Relaxed structures: VSi2

Films of VSi2 with (0001) faces were cut to different thicknesses. Each has the bulk's composition, and bare surfaces. The in-plane lattice was held at the bulk's, and all atoms relaxed.

The (0001) surface of VSi2 (P6422), 10.5 Å film, spin-polarized, relaxed in PBEsol (Quantum ESPRESSO):
15
Lattice="4.5234 0 0 -2.2617 3.9174 0 0 0 21.4236" pbc="T T F"
Si 3.355 0.644 6.444
Si -1.094 3.273 6.444
V 1.131 1.959 6.561
V 2.262 0 8.621
Si -0.004 1.274 8.591
Si 2.266 2.643 8.591
Si 1.108 0.64 10.712
V -1.131 1.959 10.712
Si 1.153 3.277 10.712
Si 3.422 0.641 12.832
V 1.131 1.959 12.803
Si -1.16 3.277 12.832
V 2.262 0 14.862
Si 0.026 1.334 14.979
Si 2.235 2.584 14.979

The (0001) surface of VSi2 (P6422), 12.6 Å film, spin-polarized, relaxed in PBEsol (Quantum ESPRESSO):
18
Lattice="4.5234 0 0 -2.2617 3.9174 0 0 0 23.5295" pbc="T T F"
Si 3.355 0.643 6.44
Si -1.094 3.274 6.44
V 1.131 1.959 6.568
V 2.262 0 8.617
Si -0.008 1.272 8.59
Si 2.27 2.645 8.59
Si 1.106 0.645 10.71
V -1.131 1.959 10.71
Si 1.156 3.272 10.71
Si 3.417 0.645 12.82
V 1.131 1.959 12.82
Si -1.156 3.272 12.82
V 2.262 0 14.912
Si 0.008 1.272 14.939
Si 2.253 2.645 14.939
V -1.131 1.959 16.962
Si 1.168 0.643 17.089
Si 1.094 3.274 17.089
